Relaxed structures: HfTi4N5

Biaxial strain was applied to HfTi4N5 in the (100) plane. Positive strain is tensile. Indices refer to the conventional cell of the ordered crystal (I4/m). On the cubic axes of the simpler crystal in which Ti and Hf aren't told apart, (100) is of the type {310}. The atoms and the rest of the lattice relaxed, so that the only stress is the imposed one.

HfTi4N5 (I4/m), relaxed in r2SCAN (VASP):
{"group": "I4/m", "cell": {"a": 6.811, "c": 4.309}, "sites": [["Hf", "2a", 0, 0, 0], ["N", "2b", 0, 0, 0.5], ["N", "8h", 0.1012, 0.6967, 0], ["Ti", "8h", 0.0963, 0.6967, 0.5]]}

HfTi4N5 (I4/m), -1.5% biaxial strain in the (100) plane, relaxed in r2SCAN (VASP):
{"group": "C2/m", "cell": {"a": 9.587, "b": 4.244, "c": 6.709, "beta": 134.21}, "sites": [["Hf", "2a", 0, 0, 0], ["N", "2b", 0, 0.5, 0], ["N", "4i", 0.1017, 0, 0.4059], ["N", "4i", 0.1977, 0.5, 0.799], ["Ti", "4i", 0.0956, 0.5, 0.4006], ["Ti", "4i", 0.1978, 0, 0.795]]}

HfTi4N5 (I4/m), -1.5% biaxial strain in the (100) plane, relaxed in PBEsol (GPAW):
{"group": "C2/m", "cell": {"a": 9.514, "b": 4.225, "c": 6.668, "beta": 134.14}, "sites": [["Hf", "2a", 0, 0, 0], ["N", "2b", 0, 0.5, 0], ["N", "4i", 0.1025, 0, 0.4084], ["N", "4i", 0.1952, 0.5, 0.7972], ["Ti", "4i", 0.0978, 0.5, 0.4018], ["Ti", "4i", 0.1971, 0, 0.7955]]}

HfTi4N5 (I4/m), -3% biaxial strain in the (100) plane, relaxed in r2SCAN (VASP):
{"group": "C2/m", "cell": {"a": 9.531, "b": 4.18, "c": 6.607, "beta": 133.31}, "sites": [["Hf", "2a", 0, 0, 0], ["N", "2b", 0, 0.5, 0], ["N", "4i", 0.1022, 0, 0.4069], ["N", "4i", 0.1985, 0.5, 0.7999], ["Ti", "4i", 0.095, 0.5, 0.4011], ["Ti", "4i", 0.1983, 0, 0.796]]}

HfTi4N5 (I4/m), -3% biaxial strain in the (100) plane, relaxed in PBEsol (GPAW):
{"group": "C2/m", "cell": {"a": 9.447, "b": 4.16, "c": 6.566, "beta": 133.2}, "sites": [["Hf", "2a", 0, 0, 0], ["N", "2b", 0, 0.5, 0], ["N", "4i", 0.1032, 0, 0.4093], ["N", "4i", 0.1955, 0.5, 0.7975], ["Ti", "4i", 0.0981, 0.5, 0.4026], ["Ti", "4i", 0.1969, 0, 0.7958]]}

HfTi4N5 (I4/m), -4.5% biaxial strain in the (100) plane, relaxed in r2SCAN (VASP):
{"group": "C2/m", "cell": {"a": 9.471, "b": 4.115, "c": 6.505, "beta": 132.31}, "sites": [["Hf", "2a", 0, 0, 0], ["N", "2b", 0, 0.5, 0], ["N", "4i", 0.1025, 0, 0.4076], ["N", "4i", 0.1995, 0.5, 0.8009], ["Ti", "4i", 0.0943, 0.5, 0.4016], ["Ti", "4i", 0.1995, 0, 0.7972]]}

HfTi4N5 (I4/m), -4.5% biaxial strain in the (100) plane, relaxed in PBEsol (GPAW):
{"group": "C2/m", "cell": {"a": 9.374, "b": 4.096, "c": 6.465, "beta": 132.15}, "sites": [["Hf", "2a", 0, 0, 0], ["N", "2b", 0, 0.5, 0], ["N", "4i", 0.1038, 0, 0.4101], ["N", "4i", 0.1957, 0.5, 0.7978], ["Ti", "4i", 0.0988, 0.5, 0.4035], ["Ti", "4i", 0.1967, 0, 0.796]]}

HfTi4N5 (I4/m), -4.5% biaxial strain in the (100) plane, other dimensions held, relaxed in r2SCAN (VASP):
{"group": "C2/m", "cell": {"a": 9.419, "b": 4.115, "c": 6.505, "beta": 133.68}, "sites": [["Hf", "2a", 0, 0, 0], ["N", "2b", 0, 0.5, 0], ["N", "4i", 0.1031, 0, 0.7977], ["N", "4i", 0.1974, 0.5, 0.5959], ["Ti", "4i", 0.0961, 0.5, 0.7912], ["Ti", "4i", 0.1977, 0, 0.5985]]}

HfTi4N5 (I4/m), -4.5% biaxial strain in the (100) plane, other dimensions held, relaxed in PBEsol (GPAW):
{"group": "C2/m", "cell": {"a": 9.36, "b": 4.096, "c": 6.465, "beta": 133.68}, "sites": [["Hf", "2a", 0, 0, 0], ["N", "2b", 0, 0.5, 0], ["N", "4i", 0.1039, 0, 0.7968], ["N", "4i", 0.1949, 0.5, 0.5928], ["Ti", "4i", 0.0984, 0.5, 0.7945], ["Ti", "4i", 0.197, 0, 0.5965]]}
